Relaxed structures: InGa5N6

A uniaxial stress strained InGa5N6 along [001]. Positive strain is tensile. Indices refer to the conventional cell of the ordered crystal (Cm). On the hexagonal axes of the simpler crystal in which Ga and In aren't told apart, [001] is of the type <0001>. The atoms and the rest of the lattice relaxed, so that the only stress is the imposed one.

InGa5N6 (Cm), relaxed in r2SCAN (VASP):
{"group": "Cm", "cell": {"a": 16.938, "b": 3.241, "c": 5.28, "beta": 90.09}, "sites": [["Ga", "2a", 0.0584, 0.5, 0.9995], ["Ga", "2a", 0.115, 0, 0.4976], ["Ga", "2a", 0.2222, 0, 0.9977], ["Ga", "2a", 0.274, 0.5, 0.4971], ["Ga", "2a", 0.386, 0.5, 0.002], ["In", "2a", 0.4454, 0, 0.4997], ["N", "2a", 0.0646, 0.5, 0.3697], ["N", "2a", 0.1118, 0, 0.8717], ["N", "2a", 0.2221, 0, 0.3716], ["N", "2a", 0.2764, 0.5, 0.8714], ["N", "2a", 0.3788, 0.5, 0.365], ["N", "2a", 0.4453, 0, 0.9069]]}

InGa5N6 (Cm), relaxed in LDA (SIESTA):
{"group": "Cm", "cell": {"a": 16.804, "b": 3.214, "c": 5.244, "beta": 90.11}, "sites": [["Ga", "2a", 0.0584, 0.5, 0.9993], ["Ga", "2a", 0.115, 0, 0.4981], ["Ga", "2a", 0.2221, 0, 0.9982], ["Ga", "2a", 0.2738, 0.5, 0.4977], ["Ga", "2a", 0.3859, 0.5, 0.0013], ["In", "2a", 0.4456, 0, 0.5002], ["N", "2a", 0.0648, 0.5, 0.3694], ["N", "2a", 0.1118, 0, 0.8716], ["N", "2a", 0.2222, 0, 0.3715], ["N", "2a", 0.2764, 0.5, 0.8713], ["N", "2a", 0.3787, 0.5, 0.3644], ["N", "2a", 0.4454, 0, 0.907]]}

InGa5N6 (Cm), +1% uniaxial strain along [001], relaxed in r2SCAN (VASP):
{"group": "Cm", "cell": {"a": 16.901, "b": 3.235, "c": 5.333, "beta": 90.09}, "sites": [["Ga", "2a", 0.0583, 0.5, 0.0004], ["Ga", "2a", 0.115, 0, 0.4981], ["Ga", "2a", 0.2222, 0, 0.9981], ["Ga", "2a", 0.274, 0.5, 0.4975], ["Ga", "2a", 0.386, 0.5, 0.0036], ["In", "2a", 0.4453, 0, 0.502], ["N", "2a", 0.0645, 0.5, 0.3687], ["N", "2a", 0.1118, 0, 0.8707], ["N", "2a", 0.2222, 0, 0.3705], ["N", "2a", 0.2765, 0.5, 0.8704], ["N", "2a", 0.379, 0.5, 0.364], ["N", "2a", 0.4452, 0, 0.906]]}

InGa5N6 (Cm), +1% uniaxial strain along [001], relaxed in PBEsol (VASP):
{"group": "Cm", "cell": {"a": 16.858, "b": 3.226, "c": 5.324, "beta": 90.09}, "sites": [["Ga", "2a", 0.1139, 0, 0.9968], ["Ga", "2a", 0.2259, 0, 0.5022], ["Ga", "2a", 0.2779, 0.5, 0.0016], ["Ga", "2a", 0.3851, 0.5, 0.5016], ["Ga", "2a", 0.4417, 0, 0.9995], ["In", "2a", 0.0546, 0.5, 0.4978], ["N", "2a", 0.0547, 0.5, 0.0942], ["N", "2a", 0.1211, 0, 0.6365], ["N", "2a", 0.2235, 0, 0.1297], ["N", "2a", 0.2779, 0.5, 0.6295], ["N", "2a", 0.3882, 0.5, 0.1293], ["N", "2a", 0.4355, 0, 0.6315]]}

InGa5N6 (Cm), +1% uniaxial strain along [001], relaxed in LDA (SIESTA):
{"group": "Cm", "cell": {"a": 16.766, "b": 3.208, "c": 5.296, "beta": 90.1}, "sites": [["Ga", "2a", 0.1141, 0, 0.9973], ["Ga", "2a", 0.2261, 0, 0.5018], ["Ga", "2a", 0.2779, 0.5, 0.0013], ["Ga", "2a", 0.385, 0.5, 0.5012], ["Ga", "2a", 0.4416, 0, 0.9996], ["In", "2a", 0.0545, 0.5, 0.4977], ["N", "2a", 0.0547, 0.5, 0.094], ["N", "2a", 0.1212, 0, 0.6367], ["N", "2a", 0.2235, 0, 0.1297], ["N", "2a", 0.2778, 0.5, 0.6296], ["N", "2a", 0.3882, 0.5, 0.1294], ["N", "2a", 0.4353, 0, 0.6316]]}

InGa5N6 (Cm), +2% uniaxial strain along [001], relaxed in r2SCAN (VASP):
{"group": "Cm", "cell": {"a": 16.866, "b": 3.229, "c": 5.385, "beta": 90.08}, "sites": [["Ga", "2a", 0.1139, 0, 0.9954], ["Ga", "2a", 0.2259, 0, 0.5023], ["Ga", "2a", 0.2778, 0.5, 0.0016], ["Ga", "2a", 0.3851, 0.5, 0.5013], ["Ga", "2a", 0.4417, 0, 0.9984], ["In", "2a", 0.0548, 0.5, 0.4961], ["N", "2a", 0.0548, 0.5, 0.0948], ["N", "2a", 0.1209, 0, 0.6373], ["N", "2a", 0.2234, 0, 0.1305], ["N", "2a", 0.2779, 0.5, 0.6303], ["N", "2a", 0.3883, 0.5, 0.1299], ["N", "2a", 0.4356, 0, 0.632]]}

InGa5N6 (Cm), +2% uniaxial strain along [001], relaxed in PBEsol (VASP):
{"group": "Cm", "cell": {"a": 16.823, "b": 3.22, "c": 5.376, "beta": 90.09}, "sites": [["Ga", "2a", 0.0582, 0.5, 0.0014], ["Ga", "2a", 0.1148, 0, 0.4989], ["Ga", "2a", 0.2222, 0, 0.9987], ["Ga", "2a", 0.2742, 0.5, 0.4982], ["Ga", "2a", 0.3861, 0.5, 0.0045], ["In", "2a", 0.4453, 0, 0.5042], ["N", "2a", 0.0644, 0.5, 0.3677], ["N", "2a", 0.1117, 0, 0.8699], ["N", "2a", 0.2221, 0, 0.3697], ["N", "2a", 0.2767, 0.5, 0.8695], ["N", "2a", 0.3791, 0.5, 0.3625], ["N", "2a", 0.4452, 0, 0.905]]}

InGa5N6 (Cm), +2% uniaxial strain along [001], relaxed in LDA (SIESTA):
{"group": "Cm", "cell": {"a": 16.731, "b": 3.201, "c": 5.349, "beta": 90.1}, "sites": [["Ga", "2a", 0.0583, 0.5, 0.0013], ["Ga", "2a", 0.1149, 0, 0.4992], ["Ga", "2a", 0.2221, 0, 0.9991], ["Ga", "2a", 0.274, 0.5, 0.4985], ["Ga", "2a", 0.386, 0.5, 0.0041], ["In", "2a", 0.4454, 0, 0.5044], ["N", "2a", 0.0645, 0.5, 0.3675], ["N", "2a", 0.1118, 0, 0.8698], ["N", "2a", 0.2222, 0, 0.3695], ["N", "2a", 0.2766, 0.5, 0.8693], ["N", "2a", 0.3789, 0.5, 0.3622], ["N", "2a", 0.4453, 0, 0.9052]]}

InGa5N6 (Cm), +3% uniaxial strain along [001], relaxed in r2SCAN (VASP):
{"group": "Cm", "cell": {"a": 16.833, "b": 3.224, "c": 5.438, "beta": 90.08}, "sites": [["Ga", "2a", 0.0582, 0.5, 0.0024], ["Ga", "2a", 0.1148, 0, 0.4993], ["Ga", "2a", 0.2222, 0, 0.9989], ["Ga", "2a", 0.2742, 0.5, 0.4981], ["Ga", "2a", 0.3861, 0.5, 0.0055], ["In", "2a", 0.4451, 0, 0.5055], ["N", "2a", 0.0642, 0.5, 0.3673], ["N", "2a", 0.1117, 0, 0.8695], ["N", "2a", 0.2221, 0, 0.3691], ["N", "2a", 0.2767, 0.5, 0.8688], ["N", "2a", 0.3792, 0.5, 0.3616], ["N", "2a", 0.4452, 0, 0.9042]]}

InGa5N6 (Cm), +3% uniaxial strain along [001], relaxed in PBEsol (VASP):
{"group": "Cm", "cell": {"a": 16.791, "b": 3.215, "c": 5.429, "beta": 90.08}, "sites": [["Ga", "2a", 0.0582, 0.5, 0.0021], ["Ga", "2a", 0.1148, 0, 0.4992], ["Ga", "2a", 0.2222, 0, 0.9989], ["Ga", "2a", 0.2742, 0.5, 0.4984], ["Ga", "2a", 0.3862, 0.5, 0.0057], ["In", "2a", 0.4452, 0, 0.5061], ["N", "2a", 0.0642, 0.5, 0.3669], ["N", "2a", 0.1117, 0, 0.8693], ["N", "2a", 0.2221, 0, 0.3689], ["N", "2a", 0.2768, 0.5, 0.8687], ["N", "2a", 0.3792, 0.5, 0.3616], ["N", "2a", 0.4452, 0, 0.9043]]}

InGa5N6 (Cm), +3% uniaxial strain along [001], relaxed in LDA (SIESTA):
{"group": "Cm", "cell": {"a": 16.698, "b": 3.196, "c": 5.401, "beta": 90.09}, "sites": [["Ga", "2a", 0.0583, 0.5, 0.0022], ["Ga", "2a", 0.1148, 0, 0.4996], ["Ga", "2a", 0.2222, 0, 0.9993], ["Ga", "2a", 0.2741, 0.5, 0.4988], ["Ga", "2a", 0.386, 0.5, 0.0054], ["In", "2a", 0.4453, 0, 0.5063], ["N", "2a", 0.0644, 0.5, 0.3667], ["N", "2a", 0.1117, 0, 0.869], ["N", "2a", 0.2222, 0, 0.3686], ["N", "2a", 0.2767, 0.5, 0.8685], ["N", "2a", 0.3791, 0.5, 0.3613], ["N", "2a", 0.4452, 0, 0.9044]]}

InGa5N6 (Cm), +3% uniaxial strain along [001], other dimensions held, relaxed in r2SCAN (VASP):
{"group": "Cm", "cell": {"a": 16.938, "b": 3.241, "c": 5.438, "beta": 90.1}, "sites": [["Ga", "2a", 0.0582, 0.5, 0.002], ["Ga", "2a", 0.1149, 0, 0.4988], ["Ga", "2a", 0.2222, 0, 0.9985], ["Ga", "2a", 0.2743, 0.5, 0.4977], ["Ga", "2a", 0.3861, 0.5, 0.0051], ["In", "2a", 0.4451, 0, 0.5043], ["N", "2a", 0.0642, 0.5, 0.3678], ["N", "2a", 0.1117, 0, 0.8701], ["N", "2a", 0.2221, 0, 0.3698], ["N", "2a", 0.2767, 0.5, 0.8694], ["N", "2a", 0.3792, 0.5, 0.3622], ["N", "2a", 0.4452, 0, 0.9044]]}

InGa5N6 (Cm), +3% uniaxial strain along [001], other dimensions held, relaxed in PBEsol (VASP):
{"group": "Cm", "cell": {"a": 16.895, "b": 3.232, "c": 5.429, "beta": 90.1}, "sites": [["Ga", "2a", 0.0582, 0.5, 0.0017], ["Ga", "2a", 0.1148, 0, 0.4987], ["Ga", "2a", 0.2222, 0, 0.9986], ["Ga", "2a", 0.2743, 0.5, 0.498], ["Ga", "2a", 0.3862, 0.5, 0.0052], ["In", "2a", 0.4452, 0, 0.5049], ["N", "2a", 0.0642, 0.5, 0.3675], ["N", "2a", 0.1117, 0, 0.8698], ["N", "2a", 0.2221, 0, 0.3696], ["N", "2a", 0.2768, 0.5, 0.8693], ["N", "2a", 0.3792, 0.5, 0.3621], ["N", "2a", 0.4452, 0, 0.9045]]}

InGa5N6 (Cm), +3% uniaxial strain along [001], other dimensions held, relaxed in LDA (SIESTA):
{"group": "Cm", "cell": {"a": 16.806, "b": 3.214, "c": 5.401, "beta": 90.12}, "sites": [["Ga", "2a", 0.0583, 0.5, 0.0017], ["Ga", "2a", 0.1149, 0, 0.4991], ["Ga", "2a", 0.2222, 0, 0.9989], ["Ga", "2a", 0.2741, 0.5, 0.4984], ["Ga", "2a", 0.386, 0.5, 0.0049], ["In", "2a", 0.4453, 0, 0.5051], ["N", "2a", 0.0644, 0.5, 0.3673], ["N", "2a", 0.1118, 0, 0.8696], ["N", "2a", 0.2221, 0, 0.3694], ["N", "2a", 0.2767, 0.5, 0.8691], ["N", "2a", 0.379, 0.5, 0.3619], ["N", "2a", 0.4452, 0, 0.9047]]}
